In2B4As3Sb3 (P3m1)

In2B4As3Sb3 was built from Ga2B4As3Sb3 (P3m1; itself made from BAs by substitution) by replacing Ga by In.

The geometry is from r2SCAN (our DFT code, 500 eV cutoff) under symmetry constraints. Values from the hybrid HSE06 (our DFT code) and PBEsol (our DFT code) follow a separate relaxation.

Computing times, on virtual CPUs of a shared AMD EPYC server
Method | k-points | One run
r2SCAN (our DFT code) | 10×10×2 | 1.8 min on 1 CPU
PBEsol (our DFT code) | 10×10×2 | 54 s on 1 CPU
r2SCAN+SOC (our DFT code) | 10×10×2 | 1.8 min on 2 CPUs
HSE06 (our DFT code) | 10×10×2 | 99 s on 8 CPUs
One run is the wall time to compute the 12-atom cell from scratch, at fixed geometry with those k-points, plus any analysis of its bands, orbitals and charges, which differs between methods.

The hardness isn't simulated, but is estimated as 0.151 times the shear modulus, by Teter's empirical rule. In tests on known covalent crystals, that was typically within 20% of the measured hardness, and at times 50% off. It leaves out the hardening of real samples by alloying, dopants and other defects. HSE06 tends to make a metal's bands too wide and its moments too large, so a GGA is often nearer to measurement.

Method | Formation energy (eV/atom) | Volume per atom (Å³) | Bulk modulus (GPa) | Vickers hardness estimate (GPa)
r2SCAN | 0.202 | 20.55 | n/a | n/a
HSE06 | 0.218 | 20.33 | n/a | n/a
PBEsol | 0.292 | 20.15 | 81 | 6.3

It has no band gap in r2SCAN. It has none in HSE06 either. TM in the program VASP has no result, as its relaxation didn't settle in 14 steps.

At 0 K, r2SCAN finds no imaginary vibration at the zone centre. In r2SCAN it is unstable against its elements.

The crystal is trigonal (P3m1). Its primitive cell in POSCAR format:
In2B4As3Sb3
1.0
-1.9184 -3.3227 0
3.8367 0 0
0 0 19.3393
B In As Sb
4 2 3 3
Direct
0.6667 0.3333 0.686
0.3333 0.6667 0.5456
0 0 0.3899
0.6667 0.3333 0.2345
0 0 0.8541
0.3333 0.6667 0.0503
0 0 0.9877
0.6667 0.3333 0.7923
0.3333 0.6667 0.6528
0 0 0.5079
0.6667 0.3333 0.3525
0.3333 0.6667 0.1964